Crystal record: CuSnF6 (P-31c)

This crystal was modelled from CuGeF6 (P-31c) by replacing Ge by Si, then replacing Si by Sn.

We optimised the atoms and lattice with plane-wave r2SCAN in our DFT code, keeping the symmetry. For comparison we relaxed it with PBEsol (our DFT code).

Computing times, on virtual CPUs of a shared AMD EPYC server
Method | k-points | One run
r2SCAN (our DFT code) | 8×8×4 | 2.3 min on 1 CPU
r2SCAN (VASP) | 8×8×4 | not given
PBEsol (our DFT code) | 8×8×4 | 79 s on 1 CPU
mBEEF (VASP) | 8×8×4 | not given
r2SCAN+rVV10 (our DFT code) | 8×8×4 | 62 s on 2 CPUs
PBEsol+DMFT (w2dynamics) | 8×8×4 | not given
One run is the wall time to compute the 16-atom cell from scratch, at fixed geometry with those k-points, plus any analysis of its bands, orbitals and charges, which differs between methods. DMFT's k-points and times are for primitive cells, which can have fewer atoms, and one run covers its bands and all the iterations of its loop.

A machine-learned potential finds that this structure, once disturbed, distorts and gains at least 9 meV per atom. r2SCAN often misses the gap of magnetic compounds like this one. The density of states is a broadened average over interpolated bands, and can be 20% or more from the value at the Fermi level itself. Bulk CuSnF6 was computed with parallel spins. At its relaxed geometry under PBEsol, one antiparallel start ends about 35 meV per magnetic atom higher, and no other order was tried. A review of the runs doubts the density of states, as the average over energy may be far from the value at the Fermi level itself, and can even change the other way.

Formation energy (eV/atom): r2SCAN gives −2.338, PBEsol gives −2.070
Spin moment per atom (μB): r2SCAN gives 0.12, PBEsol gives 0.12
Volume per atom (Å³): r2SCAN gives 12.72, PBEsol gives 12.91
Density of states within 0.4 eV of E_F (states/eV per atom): r2SCAN gives 0.33, PBEsol gives 0.32

It has no band gap in r2SCAN, and the states at the Fermi level are mainly Cu d. The hybrid HSE06 in our DFT code has no result, as its electronic state failed the program's own checks. The hybrid HSE06 in the program VASP has no result, as it failed a test of convergence. Dynamical mean-field theory (PBEsol+DMFT in w2dynamics; U = 9.4 eV and J = 0.98 eV on Cu d; a static U of 12 eV on F p) describes the paramagnet at 600 K. Such results depend on U and J, and a gap is typically 0.6 eV off. The paramagnet is an insulator, whose states are 71% Cu d just below the gap and 70% just above. It has a gap of about 6.0 eV and unscreened d moments of up to 1.0 μB.

At 0 K, the machine-learned potential SevenNet-l3i5 finds it unstable against strain.

The crystal is trigonal (P-31c). Its primitive cell in POSCAR format:
CuSnF6
1.0
4.9937 0 0
-2.4969 4.3247 0
0 0 9.4256
F Cu Sn
12 2 2
Direct
0.0244 0.3334 0.1226
0.9756 0.6666 0.8774
0.6666 0.691 0.1226
0.3334 0.309 0.8774
0.309 0.9756 0.1226
0.691 0.0244 0.8774
0.6666 0.9756 0.3774
0.3334 0.0244 0.6226
0.309 0.3334 0.3774
0.691 0.6666 0.6226
0.0244 0.691 0.3774
0.9756 0.309 0.6226
0.3333 0.6667 0.25
0.6667 0.3333 0.75
0 0 0
0 0 0.5